Crystal record: RePt9 (P-6m2)

This crystal was derived from ReRu9 (P-6m2; itself made from Ru by substitution) by replacing Ru by Pt.

We optimised the atoms and lattice with plane-wave LDA in Quantum ESPRESSO, keeping the symmetry. For comparison we relaxed it with the machine-learned potential PET-OMat-S.

Computing times, on virtual CPUs of a shared server
Method | k-points | One run
LDA (Quantum ESPRESSO) | 13×13×2 | 4.5 min on 8 CPUs
rSCAN (Quantum ESPRESSO) | 13×13×2 | 11 min on 12 CPUs
PET-OMat-S | n/a | under 1 s on 1 CPU
One run is the wall time to compute the 10-atom cell from scratch, at fixed geometry with those k-points, plus any analysis of its bands, orbitals and charges, which differs between methods.

The density of states is a broadened average over interpolated bands, and can be 20% or more from the value at the Fermi level itself.

The crystal is hexagonal (P-6m2). Its primitive cell in extended XYZ format, in Å:
10
Lattice="-1.3654 2.3649 0 -1.3654 -2.3649 0 0 0 22.812" pbc="T T T"
Pt 0 0 15.87
Pt -1.365 -0.788 18.188
Pt 0 0 20.503
Pt -1.365 -0.788 0
Pt 0 0 2.309
Pt -1.365 -0.788 4.624
Pt 0 0 6.942
Pt -1.365 -0.788 9.269
Pt -1.365 -0.788 13.543
Re 0 0 11.406

Property | Method and value
Formation energy (eV/atom) | LDA gives 0.012, PET-OMat-S gives 0.005
Volume per atom (Å³) | LDA gives 14.73, PET-OMat-S gives 15.61
Bulk modulus (GPa) | PET-OMat-S gives 254
Density of states at E_F (states/eV per atom) | LDA gives 1.48

It has no band gap in LDA, and the states at the Fermi level are mainly Pt d. The tight-binding model GFN1-xTB disagrees on the volume per atom, giving 17.40 Å³. LDA in the program VASP has no result, as it failed a test of convergence.

At 0 K, PET-OMat-S finds no imaginary vibration in a supercell of 40 atoms.